Relaxed structures: AcRuCoO6

The Co and Ru atoms of AcRuCoO6 were arranged in different patterns on the sites that they share. All patterns used one cell of 18 atoms with 4 of these sites, and the atoms and the lattice relaxed.

AcRuCoO6 (P312), spin-polarized, relaxed in PBEsol (VASP):
{"group": "P312", "cell": {"a": 5.055, "c": 5.224}, "sites": [["Ac", "1d", "1/3", "2/3", 0.5], ["Co", "1a", 0, 0, 0], ["O", "6l", 0.3243, 0.0455, 0.7988], ["Ru", "1e", "2/3", "1/3", 0]]}

AcRuCoO6 (P-31c), spin-polarized, relaxed in PBEsol (VASP):
{"group": "P-31c", "cell": {"a": 5.056, "c": 10.448}, "sites": [["Ac", "2b", 0, 0, 0], ["Co", "2c", "1/3", "2/3", 0.25], ["O", "12i", 0.0092, 0.388, 0.1494], ["Ru", "2d", "1/3", "2/3", 0.75]]}

AcRuCoO6 (P-31m), spin-polarized, relaxed in PBEsol (VASP) (doubtful):
{"group": "P-31m", "cell": {"a": 5.07, "c": 10.44}, "sites": [["Ac", "2e", 0, 0, 0.2272], ["Co", "2c", "1/3", "2/3", 0], ["O", "6k", 0, 0.3738, 0.3975], ["O", "6k", 0, 0.3949, 0.9013], ["Ru", "2d", "1/3", "2/3", 0.5]]}
